Relaxed structures: HgZn2SSe2

Films of HgZn2SSe2 with (010) faces were cut to different thicknesses. Each has the bulk's composition, and bare surfaces. Indices refer to the conventional cell of the ordered crystal (Cm). The in-plane lattice was held at the bulk's, and all atoms relaxed.

HgZn2SSe2 (Cm), relaxed in HSE06 (our DFT code):
{"group": "Cm", "cell": {"a": 13.509, "b": 4.051, "c": 5.781, "beta": 115.07}, "sites": [["Hg", "2a", 0.3384, 0, 0.3504], ["S", "2a", 0.0096, 0.5, 0.7753], ["Se", "2a", 0.156, 0, 0.419], ["Se", "2a", 0.334, 0.5, 0.0508], ["Zn", "2a", 0.0034, 0, 0.9881], ["Zn", "2a", 0.1586, 0.5, 0.6663]]}

HgZn2SSe2 (Cm), relaxed in WC (SIESTA):
{"group": "Cm", "cell": {"a": 13.468, "b": 4.021, "c": 5.773, "beta": 115.0}, "sites": [["Hg", "2a", 0.3402, 0, 0.354], ["S", "2a", 0.0099, 0.5, 0.7774], ["Se", "2a", 0.1559, 0, 0.4178], ["Se", "2a", 0.3333, 0.5, 0.048], ["Zn", "2a", 0.0036, 0, 0.9873], ["Zn", "2a", 0.157, 0.5, 0.6655]]}

The (010) surface of HgZn2SSe2 (Cm), 4.0 Å film, relaxed in HSE06 (our DFT code):
12
Lattice="12.2367 0.002 0 -0.0283 5.781 0 0 0 15.001" pbc="T T F"
Se 8.053 1.573 6.24
Se 4.045 1.819 6.237
S 0.113 1.581 6.487
Zn 6.114 2.711 7.109
Zn 1.995 2.656 7.207
Hg 10.208 2.673 7.192
Zn 8.099 5.547 7.794
Hg 4.075 5.562 7.809
Zn -0.019 5.6 7.891
S 6.217 4.472 8.514
Se 1.921 4.463 8.761
Se 10.15 4.71 8.764

The (010) surface of HgZn2SSe2 (Cm), 4.0 Å film, relaxed in PBEsol (our DFT code):
12
Lattice="12.1033 -0.0001 0 -0.0289 5.7286 0 0 0 15.001" pbc="T T F"
Se 7.952 1.555 6.24
Se 4.002 1.812 6.234
S 0.122 1.562 6.468
Zn 6.044 2.687 7.133
Zn 1.973 2.63 7.217
Hg 10.1 2.643 7.202
Hg 4.034 5.507 7.799
Zn 8.01 5.494 7.784
Zn -0.022 5.551 7.868
S 6.159 4.427 8.533
Se 1.885 4.419 8.761
Se 10.039 4.676 8.767

The (010) surface of HgZn2SSe2 (Cm), 4.0 Å film, relaxed in r2SCAN (our DFT code):
12
Lattice="12.1917 -0.0061 0 -0.032 5.7688 0 0 0 15.001" pbc="T T F"
Se 8.008 1.557 6.247
Se 4.03 1.835 6.234
S 0.124 1.569 6.484
Zn 6.089 2.699 7.12
Zn 1.986 2.645 7.211
Hg 10.17 2.659 7.207
Hg 4.058 5.547 7.794
Zn 8.066 5.526 7.79
Zn -0.022 5.587 7.881
S 6.204 4.45 8.517
Se 1.896 4.444 8.754
Se 10.109 4.716 8.767

The (010) surface of HgZn2SSe2 (Cm), 4.0 Å film, relaxed in WC (SIESTA):
12
Lattice="12.2047 -0.0106 0 -0.0342 5.771 0 0 0 15.001" pbc="T T F"
Se 8.025 1.574 6.225
Se 4.033 1.825 6.186
S 0.113 1.575 6.416
Zn 1.98 2.636 7.223
Hg 10.199 2.643 7.241
Zn 6.084 2.704 7.159
Hg 4.08 5.534 7.76
Zn 8.066 5.517 7.778
Zn 12.169 5.585 7.842
S 6.199 4.455 8.585
Se 1.905 4.464 8.775
Se 10.118 4.706 8.815

The (010) surface of HgZn2SSe2 (Cm), 6.0 Å film, relaxed in HSE06 (our DFT code):
18
Lattice="12.2367 0.002 0 -0.0283 5.781 0 0 0 17.0019" pbc="T T F"
Se 4.087 1.642 6.198
Se 7.975 1.399 6.349
S 0.151 1.418 6.467
Hg 10.22 2.558 6.814
Zn 2.017 2.646 6.872
Zn 6.085 2.762 6.916
Zn 8.069 0.144 8.501
Zn 0.038 0.234 8.501
Hg 4.119 0.303 8.501
Se 1.956 4.436 8.501
S 6.159 4.435 8.501
Se 10.174 4.636 8.501
Zn 2.017 2.646 10.13
Zn 6.085 2.762 10.086
Hg 10.22 2.558 10.188
S 0.151 1.418 10.535
Se 7.975 1.399 10.653
Se 4.087 1.642 10.804

The (010) surface of HgZn2SSe2 (Cm), 6.0 Å film, relaxed in PBEsol (our DFT code):
18
Lattice="12.1033 -0.0001 0 -0.0289 5.7286 0 0 0 17.0019" pbc="T T F"
Se 4.043 1.629 6.194
Se 7.874 1.374 6.362
S 0.163 1.388 6.474
Hg 10.112 2.524 6.869
Zn 2.001 2.606 6.922
Zn 6.011 2.724 6.967
Zn 7.97 0.161 8.501
Zn 0.042 0.252 8.501
Hg 4.08 0.325 8.501
Se 1.931 4.408 8.501
S 6.091 4.409 8.501
Se 10.059 4.623 8.501
Zn 6.011 2.724 10.035
Hg 10.112 2.524 10.133
Zn 2.001 2.606 10.08
S 0.163 1.388 10.528
Se 7.874 1.374 10.64
Se 4.043 1.629 10.808

The (010) surface of HgZn2SSe2 (Cm), 6.0 Å film, relaxed in r2SCAN (our DFT code):
18
Lattice="12.1917 -0.0061 0 -0.032 5.7688 0 0 0 17.0019" pbc="T T F"
Se 4.07 1.656 6.186
Se 7.925 1.383 6.36
S 0.169 1.404 6.475
Hg 10.183 2.53 6.842
Zn 2.014 2.631 6.899
Zn 6.056 2.745 6.942
Zn 8.031 0.14 8.501
Zn 0.043 0.238 8.501
Hg 4.105 0.327 8.501
Se 1.941 4.425 8.501
S 6.137 4.419 8.501
Se 10.131 4.647 8.501
Zn 2.014 2.631 10.103
Zn 6.056 2.745 10.06
Hg 10.183 2.53 10.16
S 0.169 1.404 10.527
Se 7.925 1.383 10.642
Se 4.07 1.656 10.816

The (010) surface of HgZn2SSe2 (Cm), 6.0 Å film, relaxed in WC (SIESTA):
18
Lattice="12.2047 -0.0106 0 -0.0342 5.771 0 0 0 17.0019" pbc="T T F"
Se 4.076 1.615 6.148
Se 7.947 1.375 6.334
S 0.16 1.367 6.44
Hg 10.212 2.525 6.892
Zn 2.005 2.612 6.913
Zn 6.059 2.753 6.955
Zn 8.01 0.167 8.501
Zn 0.055 0.259 8.501
Hg 4.117 0.396 8.501
Se 1.972 4.451 8.501
S 6.104 4.457 8.501
Se 10.13 4.651 8.501
Zn 6.059 2.753 10.047
Hg 10.212 2.525 10.11
Zn 2.005 2.612 10.089
S 0.16 1.367 10.562
Se 7.947 1.375 10.668
Se 4.076 1.615 10.854

The (010) surface of HgZn2SSe2 (Cm), 8.0 Å film, relaxed in HSE06 (our DFT code):
24
Lattice="12.2367 0.002 0 -0.0283 5.781 0 0 0 19.0029" pbc="T T F"
Se 4.078 1.697 6.168
Se 7.974 1.4 6.269
S 0.157 1.412 6.445
Hg 10.215 2.516 6.878
Zn 2.008 2.611 6.987
Zn 6.097 2.698 7.023
Hg 4.121 0.113 8.25
Zn 8.082 0.052 8.308
Zn 0.031 0.175 8.394
Se 10.182 4.588 8.492
Se 1.923 4.382 8.61
S 6.187 4.382 8.569
S 0.083 1.49 10.433
Se 8.055 1.492 10.393
Se 4.078 1.696 10.511
Zn 6.135 3.067 10.609
Zn 1.95 2.941 10.694
Hg 10.225 3.004 10.753
Zn 8.112 5.503 12.016
Zn 12.201 5.589 11.98
Hg 4.082 5.405 12.125
S 6.262 4.303 12.558
Se 1.842 4.29 12.734
Se 10.183 4.588 12.835

The (010) surface of HgZn2SSe2 (Cm), 8.0 Å film, relaxed in PBEsol (our DFT code):
24
Lattice="12.1033 -0.0001 0 -0.0289 5.7286 0 0 0 19.0029" pbc="T T F"
Se 4.034 1.68 6.186
Se 7.868 1.377 6.295
S 0.173 1.384 6.458
Hg 10.107 2.467 6.931
Zn 1.994 2.572 7.042
Zn 6.019 2.658 7.086
Hg 4.083 0.132 8.288
Zn 7.983 0.061 8.325
Zn 0.038 0.189 8.405
Se 10.069 4.568 8.491
Se 1.895 4.345 8.627
S 6.123 4.344 8.594
S 0.086 1.48 10.409
Se 7.961 1.481 10.376
Se 4.032 1.703 10.512
Zn 6.075 3.054 10.598
Zn 1.917 2.925 10.678
Hg 10.12 2.996 10.714
Zn 12.056 5.523 11.917
Zn 8.031 5.437 11.961
Hg 4.041 5.331 12.072
S 6.21 4.249 12.545
Se 1.802 4.242 12.708
Se 10.072 4.544 12.817

The (010) surface of HgZn2SSe2 (Cm), 8.0 Å film, relaxed in r2SCAN (our DFT code):
24
Lattice="12.1917 -0.0061 0 -0.032 5.7688 0 0 0 19.0029" pbc="T T F"
Se 4.06 1.716 6.169
Se 7.921 1.383 6.287
S 0.178 1.397 6.458
Hg 10.177 2.477 6.907
Zn 2.005 2.599 7.019
Zn 6.067 2.682 7.055
Zn 8.047 0.047 8.318
Hg 4.108 0.125 8.256
Zn 0.036 0.179 8.401
Se 10.141 4.593 8.485
Se 1.903 4.369 8.619
S 6.171 4.363 8.581
S 0.091 1.481 10.422
Se 8.015 1.481 10.384
Se 4.061 1.712 10.518
Zn 6.116 3.061 10.602
Zn 1.935 2.935 10.685
Hg 10.188 3.007 10.747
Zn 12.147 5.563 11.948
Zn 8.084 5.48 11.984
Hg 4.065 5.364 12.095
S 6.258 4.278 12.545
Se 1.809 4.27 12.716
Se 10.14 4.597 12.834

The (010) surface of HgZn2SSe2 (Cm), 8.0 Å film, relaxed in WC (SIESTA):
24
Lattice="12.2047 -0.0106 0 -0.0342 5.771 0 0 0 19.0029" pbc="T T F"
Se 4.058 1.699 6.127
Se 7.939 1.385 6.252
S 0.172 1.391 6.408
Hg 10.197 2.445 7.002
Zn 2 2.583 7.069
Zn 6.062 2.663 7.102
Hg 4.129 0.146 8.238
Zn 8.035 0.037 8.285
Zn 0.051 0.198 8.369
Se 10.15 4.592 8.522
S 6.15 4.382 8.613
Se 1.928 4.396 8.664
Se 8.047 1.505 10.339
S 0.064 1.501 10.39
Se 4.065 1.712 10.481
Zn 6.136 3.079 10.634
Zn 1.916 2.928 10.718
Hg 10.214 3.027 10.765
Zn 8.086 5.463 11.934
Zn 12.147 5.543 11.901
Hg 4.077 5.336 12.001
S 6.257 4.271 12.595
Se 1.82 4.275 12.751
Se 10.143 4.579 12.876
